Relaxed structures: Nb5W4Mo

In Nb5W4Mo, every Mo atom was replaced by Cr, Co or Ta. Each began in the structure of Nb5W4Mo, and the atoms and the lattice relaxed within its symmetry.

Nb5W4Mo (P4/mmm), relaxed in PBEsol (our DFT code):
{"group": "P4/mmm", "cell": {"a": 3.203, "c": 16.042}, "sites": [["Mo", "1d", 0.5, 0.5, 0.5], ["Nb", "1a", 0, 0, 0], ["Nb", "2g", 0, 0, 0.2005], ["Nb", "2g", 0, 0, 0.4008], ["W", "2h", 0.5, 0.5, 0.1001], ["W", "2h", 0.5, 0.5, 0.3004]]}

Nb5W4Mo (P4/mmm), relaxed in N12 (VASP):
{"group": "P4/mmm", "cell": {"a": 3.21, "c": 16.09}, "sites": [["Mo", "1d", 0.5, 0.5, 0.5], ["Nb", "1a", 0, 0, 0], ["Nb", "2g", 0, 0, 0.2004], ["Nb", "2g", 0, 0, 0.4007], ["W", "2h", 0.5, 0.5, 0.1001], ["W", "2h", 0.5, 0.5, 0.3003]]}

Nb5W4Mo (P4/mmm), relaxed in r2SCAN+rVV10 (our DFT code):
{"group": "P4/mmm", "cell": {"a": 3.215, "c": 16.125}, "sites": [["Mo", "1d", 0.5, 0.5, 0.5], ["Nb", "1a", 0, 0, 0], ["Nb", "2g", 0, 0, 0.2004], ["Nb", "2g", 0, 0, 0.4007], ["W", "2h", 0.5, 0.5, 0.1], ["W", "2h", 0.5, 0.5, 0.3002]]}

Nb5W4Mo (P4/mmm), relaxed in HSE06 (our DFT code):
{"group": "P4/mmm", "cell": {"a": 3.21, "c": 16.118}, "sites": [["Mo", "1d", 0.5, 0.5, 0.5], ["Nb", "1a", 0, 0, 0], ["Nb", "2g", 0, 0, 0.2005], ["Nb", "2g", 0, 0, 0.4011], ["W", "2h", 0.5, 0.5, 0.1], ["W", "2h", 0.5, 0.5, 0.3002]]}

Nb5W4Cr (P4/mmm), relaxed in PBEsol (our DFT code):
{"group": "P4/mmm", "cell": {"a": 3.181, "c": 15.916}, "sites": [["Cr", "1d", 0.5, 0.5, 0.5], ["Nb", "1a", 0, 0, 0], ["Nb", "2g", 0, 0, 0.203], ["Nb", "2g", 0, 0, 0.4055], ["W", "2h", 0.5, 0.5, 0.1014], ["W", "2h", 0.5, 0.5, 0.3042]]}

Nb5W4Cr (P4/mmm), relaxed in N12 (VASP):
{"group": "P4/mmm", "cell": {"a": 3.187, "c": 15.965}, "sites": [["Cr", "1d", 0.5, 0.5, 0.5], ["Nb", "1a", 0, 0, 0], ["Nb", "2g", 0, 0, 0.2031], ["Nb", "2g", 0, 0, 0.4055], ["W", "2h", 0.5, 0.5, 0.1014], ["W", "2h", 0.5, 0.5, 0.3041]]}

Nb5W4Cr (P4/mmm), relaxed in r2SCAN+rVV10 (our DFT code):
{"group": "P4/mmm", "cell": {"a": 3.193, "c": 15.998}, "sites": [["Cr", "1d", 0.5, 0.5, 0.5], ["Nb", "1a", 0, 0, 0], ["Nb", "2g", 0, 0, 0.203], ["Nb", "2g", 0, 0, 0.4056], ["W", "2h", 0.5, 0.5, 0.1014], ["W", "2h", 0.5, 0.5, 0.304]]}

Nb5W4Co (P4/mmm), not the ground state, relaxed in N12 (VASP) (doubtful):
{"group": "P4/mmm", "cell": {"a": 3.198, "c": 15.768}, "sites": [["Co", "1d", 0.5, 0.5, 0.5], ["Nb", "1a", 0, 0, 0], ["Nb", "2g", 0, 0, 0.2054], ["Nb", "2g", 0, 0, 0.4066], ["W", "2h", 0.5, 0.5, 0.1021], ["W", "2h", 0.5, 0.5, 0.3079]]}

Nb5W4Co (P4/mmm), not the ground state, relaxed in r2SCAN+rVV10 (our DFT code) (doubtful):
{"group": "P4/mmm", "cell": {"a": 3.202, "c": 15.81}, "sites": [["Co", "1d", 0.5, 0.5, 0.5], ["Nb", "1a", 0, 0, 0], ["Nb", "2g", 0, 0, 0.2055], ["Nb", "2g", 0, 0, 0.4072], ["W", "2h", 0.5, 0.5, 0.1022], ["W", "2h", 0.5, 0.5, 0.3079]]}

Nb5W4Ta (P4/mmm), relaxed in PBEsol (our DFT code):
{"group": "P4/mmm", "cell": {"a": 3.217, "c": 16.134}, "sites": [["Nb", "1a", 0, 0, 0], ["Nb", "2g", 0, 0, 0.1979], ["Nb", "2g", 0, 0, 0.3954], ["Ta", "1d", 0.5, 0.5, 0.5], ["W", "2h", 0.5, 0.5, 0.0992], ["W", "2h", 0.5, 0.5, 0.2983]]}

Nb5W4Ta (P4/mmm), relaxed in N12 (VASP):
{"group": "P4/mmm", "cell": {"a": 3.225, "c": 16.164}, "sites": [["Nb", "1a", 0, 0, 0], ["Nb", "2g", 0, 0, 0.198], ["Nb", "2g", 0, 0, 0.3952], ["Ta", "1d", 0.5, 0.5, 0.5], ["W", "2h", 0.5, 0.5, 0.0992], ["W", "2h", 0.5, 0.5, 0.2986]]}

Nb5W4Ta (P4/mmm), relaxed in r2SCAN+rVV10 (our DFT code):
{"group": "P4/mmm", "cell": {"a": 3.231, "c": 16.215}, "sites": [["Nb", "1a", 0, 0, 0], ["Nb", "2g", 0, 0, 0.1978], ["Nb", "2g", 0, 0, 0.395], ["Ta", "1d", 0.5, 0.5, 0.5], ["W", "2h", 0.5, 0.5, 0.0991], ["W", "2h", 0.5, 0.5, 0.2983]]}

Nb5W4Ta (P4/mmm), relaxed in HSE06 (our DFT code):
{"group": "P4/mmm", "cell": {"a": 3.23, "c": 16.217}, "sites": [["Nb", "1a", 0, 0, 0], ["Nb", "2g", 0, 0, 0.1976], ["Nb", "2g", 0, 0, 0.3942], ["Ta", "1d", 0.5, 0.5, 0.5], ["W", "2h", 0.5, 0.5, 0.0991], ["W", "2h", 0.5, 0.5, 0.2982]]}
